Relaxed structures: HfTa2NbN4

The Hf and Ta atoms of HfTa2NbN4 were arranged in different patterns on the sites that they share. All patterns used one cell of 16 atoms with 6 of these sites, and the atoms and the lattice relaxed.

HfTa2NbN4 (P3m1), P3m1 order with 20% unlike pairs, relaxed in PBEsol (VASP):
{"group": "P3m1", "cell": {"a": 2.982, "c": 11.052}, "sites": [["Hf", "1a", 0, 0, 0.6256], ["N", "1b", "1/3", "2/3", 0.0011], ["N", "1b", "1/3", "2/3", 0.2496], ["N", "1b", "1/3", "2/3", 0.4957], ["N", "1b", "1/3", "2/3", 0.7538], ["Nb", "1c", "2/3", "1/3", 0.8744], ["Ta", "1a", 0, 0, 0.1243], ["Ta", "1c", "2/3", "1/3", 0.3756]]}

HfTa2NbN4 (P-6m2), P-6m2 order with 40% unlike pairs, relaxed in PBEsol (VASP):
{"group": "P-6m2", "cell": {"a": 2.983, "c": 11.042}, "sites": [["Hf", "1f", "2/3", "1/3", 0.5], ["N", "2h", "1/3", "2/3", 0.1253], ["N", "2h", "1/3", "2/3", 0.3707], ["Nb", "1e", "2/3", "1/3", 0], ["Ta", "2g", 0, 0, 0.2502]]}
